Relaxed structures: MgHg4STe4

Films of MgHg4STe4 were cut with (010) or (100) faces. Each has the bulk's composition, and bare surfaces. Indices refer to the conventional cell of the ordered crystal (Imm2). On the tetragonal axes of the simpler crystal in which Mg and Hg aren't told apart, (010) is of the type {100} and (100) is of the type {100}. The in-plane lattice was held at the bulk's, and all atoms relaxed.

The (010) surface of MgHg4STe4 (Imm2), 9.1 Å film, relaxed in r2SCAN:
40
Lattice="4.5508 0 0 0 31.5211 0 0 0 19.8044" pbc="T T F"
Te 0 26.586 5.913
S 0 1.416 6.193
Te 0 7.885 6.227
Te 0 19.74 6.296
Te 0 14.534 6.601
Mg 2.275 0.685 6.691
Hg 2.275 25.357 6.987
Hg 2.275 6.578 7.191
Hg 2.275 13.235 7.507
Hg 2.275 18.651 7.49
Hg 0 28.484 7.912
Hg 0 21.87 8.052
Hg 0 2.987 8.156
Hg 0 9.66 8.332
Te 2.275 30.055 8.444
Te 2.275 4.43 8.916
Te 2.275 23.333 8.852
Mg 0 15.943 8.999
Te 2.275 11.045 9.232
S 2.275 16.976 9.336
S 0 1.215 10.468
Te 0 26.806 10.572
Mg 2.275 0.182 10.805
Te 0 20.19 10.888
Te 0 7.573 10.952
Te 0 14.295 11.361
Hg 2.275 25.42 11.472
Hg 2.275 18.748 11.648
Hg 2.275 6.109 11.752
Hg 2.275 12.724 11.893
Hg 0 2.891 12.314
Hg 0 28.995 12.298
Hg 0 22.339 12.614
Hg 0 9.596 12.818
Mg 0 16.445 13.113
Te 2.275 30.294 13.203
Te 2.275 3.979 13.509
S 2.275 17.177 13.611
Te 2.275 23.646 13.578
Te 2.275 10.826 13.891

The (010) surface of MgHg4STe4 (Imm2), 9.1 Å film, relaxed in PBEsol:
40
Lattice="4.5299 0 0 0 31.1279 0 0 0 19.8044" pbc="T T F"
Te 0 26.28 5.936
S 0 1.454 6.227
Te 0 7.852 6.281
Te 0 19.538 6.381
Te 0 14.355 6.592
Mg 2.265 0.701 6.743
Hg 2.265 25.058 6.957
Hg 2.265 6.53 7.162
Hg 2.265 13.077 7.498
Hg 2.265 18.427 7.513
Hg 0 28.056 8.046
Hg 0 2.893 8.27
Hg 0 21.531 8.287
Hg 0 9.421 8.547
Te 2.265 29.657 8.453
Te 2.265 4.404 8.897
Te 2.265 23.088 8.868
Mg 0 15.71 9.011
Te 2.265 10.925 9.233
S 2.265 16.758 9.349
S 0 1.194 10.456
Te 0 26.489 10.571
Mg 2.265 0.146 10.793
Te 0 7.524 10.936
Te 0 19.968 10.908
Hg 2.265 24.985 11.258
Te 0 14.093 11.352
Hg 2.265 5.967 11.517
Hg 2.265 18.457 11.534
Hg 2.265 12.492 11.758
Hg 0 2.863 12.291
Hg 0 28.641 12.307
Hg 0 22.094 12.642
Hg 0 9.494 12.847
Mg 0 16.264 13.061
Te 2.265 29.919 13.212
Te 2.265 3.974 13.424
Te 2.265 23.416 13.523
S 2.265 17.018 13.577
Te 2.265 10.717 13.868

The (100) surface of MgHg4STe4 (Imm2), 9.1 Å film, relaxed in r2SCAN:
40
Lattice="31.5211 0 0 0 4.5744 0 0 0 19.7948" pbc="T T F"
Te 23.993 0 5.771
S 17.096 0 6.132
Te 10.802 0 6.228
Te 30.77 0 6.523
Hg 18.106 2.287 6.552
Te 4.315 0 6.769
Hg 25.197 2.287 6.849
Hg 12.191 2.287 7.049
Hg 5.693 2.287 7.614
Mg 0.228 2.287 7.705
Hg 22.157 0 7.846
Te 20.478 2.287 8.104
Mg 15.986 0 8.29
Hg 28.754 0 8.421
Hg 9.408 0 8.619
Te 14.414 2.287 8.667
Te 27.1 2.287 8.84
Hg 3.171 0 9.302
Te 7.853 2.287 9.332
S 1.738 2.287 9.563
S 17.499 0 10.232
Te 23.614 0 10.463
Hg 18.931 2.287 10.493
Te 11.34 0 10.954
Te 30.175 0 11.128
Hg 25.169 2.287 11.176
Hg 12.994 2.287 11.374
Mg 0.225 2.287 11.505
Te 4.718 0 11.691
Hg 6.396 2.287 11.949
Mg 15.988 0 12.089
Hg 21.454 0 12.181
Hg 27.951 0 12.746
Hg 9.437 0 12.946
Te 20.076 2.287 13.025
Hg 2.346 0 13.243
Te 15.009 2.287 13.272
Te 26.563 2.287 13.567
S 1.335 2.287 13.663
Te 8.232 2.287 14.024

The (100) surface of MgHg4STe4 (Imm2), 9.1 Å film, relaxed in PBEsol:
40
Lattice="31.1279 0 0 0 4.5363 0 0 0 19.7948" pbc="T T F"
Te 23.636 0 5.789
S 16.88 0 6.133
Te 10.663 0 6.304
Te 30.362 0 6.488
Hg 17.885 2.268 6.589
Te 4.276 0 6.769
Hg 24.848 2.268 6.819
Hg 12.038 2.268 7.098
Hg 5.634 2.268 7.608
Mg 0.188 2.268 7.716
Hg 21.883 0 7.924
Te 20.218 2.268 8.146
Mg 15.812 0 8.308
Hg 28.415 0 8.435
Hg 9.351 0 8.733
Te 14.237 2.268 8.729
Te 26.761 2.268 8.784
Hg 3.12 0 9.28
Te 7.765 2.268 9.337
S 1.743 2.268 9.541
S 17.307 0 10.254
Te 23.329 0 10.458
Hg 18.684 2.268 10.515
Te 11.197 0 11.011
Te 29.801 0 11.066
Hg 24.915 2.268 11.062
Hg 12.851 2.268 11.36
Mg 0.248 2.268 11.487
Te 4.654 0 11.649
Hg 6.319 2.268 11.87
Mg 15.752 0 12.079
Hg 21.198 0 12.187
Hg 27.602 0 12.697
Hg 9.284 0 12.976
Te 19.84 2.268 13.026
Hg 2.321 0 13.205
Te 14.798 2.268 13.306
Te 26.227 2.268 13.491
S 1.316 2.268 13.662
Te 8.072 2.268 14.006
